Relaxed structures: TaNbC2

A uniaxial stress strained TaNbC2 along [0001]. Positive strain is tensile. Indices refer to the conventional cell of the ordered crystal (R-3m). On the cubic axes of the simpler crystal in which Nb and Ta aren't told apart, [0001] is of the type <111>. The atoms and the rest of the lattice relaxed, so that the only stress is the imposed one.

TaNbC2 (R-3m), +0.75% uniaxial strain along [0001], relaxed in PBEsol:
{"group": "R-3m", "cell": {"a": 3.136, "c": 15.526}, "sites": [["C", "6c", 0, 0, 0.2488], ["Nb", "3a", 0, 0, 0], ["Ta", "3b", 0, 0, 0.5]]}

TaNbC2 (R-3m), +1.5% uniaxial strain along [0001], relaxed in PBEsol:
{"group": "R-3m", "cell": {"a": 3.13, "c": 15.642}, "sites": [["C", "6c", 0, 0, 0.2488], ["Nb", "3a", 0, 0, 0], ["Ta", "3b", 0, 0, 0.5]]}

TaNbC2 (R-3m), +2.25% uniaxial strain along [0001], relaxed in PBEsol:
{"group": "R-3m", "cell": {"a": 3.124, "c": 15.758}, "sites": [["C", "6c", 0, 0, 0.2488], ["Nb", "3a", 0, 0, 0], ["Ta", "3b", 0, 0, 0.5]]}

TaNbC2 (R-3m), +2.25% uniaxial strain along [0001], other dimensions held, relaxed in PBEsol:
{"group": "R-3m", "cell": {"a": 3.142, "c": 15.758}, "sites": [["C", "6c", 0, 0, 0.2487], ["Nb", "3a", 0, 0, 0], ["Ta", "3b", 0, 0, 0.5]]}
